Relaxed structures: MgGaAlO4

One point defect at a time was put into MgGaAlO4: O vacancy (next to 2 Al, 1 Ga and 1 Mg); Al-on-Mg antisite. The perfect cell has 28 atoms. Its lattice was held, and the atoms relaxed.

A neutral O vacancy (next to 2 Al, 1 Ga and 1 Mg) in MgGaAlO4 (Imma), 28-atom cell, relaxed in PBEsol (Quantum ESPRESSO):
27
Lattice="0 5.7811 0 5.8592 0 0 0 0 -8.2557" pbc="T T T"
Al 2.968 0.028 -8.255
Al 2.968 2.862 -8.255
O 1.62 1.445 -8.224
O 4.207 1.445 -8.189
Mg 0.004 4.336 -7.235
O 2.869 0.104 -6.348
Ga 1.397 1.445 -6.266
O 2.869 2.787 -6.348
O 5.843 0.099 -6.021
O 5.843 2.792 -6.021
Ga 4.273 1.445 -5.818
Mg 2.969 4.336 -5.184
O 1.224 1.445 -4.181
Al 0.087 2.95 -4.149
O 1.357 4.336 -4.057
O 4.607 4.336 -4.086
Al 0.087 5.722 -4.149
Mg 2.957 1.445 -3.16
O 5.852 2.993 -2.246
O 5.852 5.679 -2.246
Ga 4.394 4.336 -2.076
O 2.943 2.994 -1.951
Ga 1.483 4.336 -2.035
O 2.943 5.677 -1.951
Mg 5.823 1.445 -1.026
O 1.648 4.336 -0.085
O 4.232 4.336 -0.081

A neutral Al-on-Mg antisite in MgGaAlO4 (Imma), 28-atom cell, relaxed in PBEsol (Quantum ESPRESSO):
28
Lattice="0 5.7811 0 5.8592 0 0 0 0 -8.2557" pbc="T T T"
Al 2.93 0.023 -8.232
O 1.639 1.445 -8.199
O 4.22 1.445 -8.199
Al 2.93 2.868 -8.232
O 1.551 4.336 -8.212
O 4.308 4.336 -8.212
Al 0 4.336 -7.206
O 2.93 0.105 -6.343
O 2.93 2.785 -6.343
Ga 1.48 1.445 -6.208
Ga 4.379 1.445 -6.208
O 0 0.019 -6.124
O 0 2.872 -6.124
Mg 2.93 4.336 -5.166
O 1.276 1.445 -4.233
O 4.583 1.445 -4.233
Al 0 2.901 -4.133
O 1.29 4.336 -4.081
O 4.57 4.336 -4.081
Al 0 5.771 -4.133
Mg 2.93 1.445 -3.083
O 0 2.99 -2.226
O 0 5.682 -2.226
Ga 1.455 4.336 -2.076
Ga 4.404 4.336 -2.076
O 2.93 3.015 -1.861
O 2.93 5.657 -1.861
Mg 0 1.445 -1.035
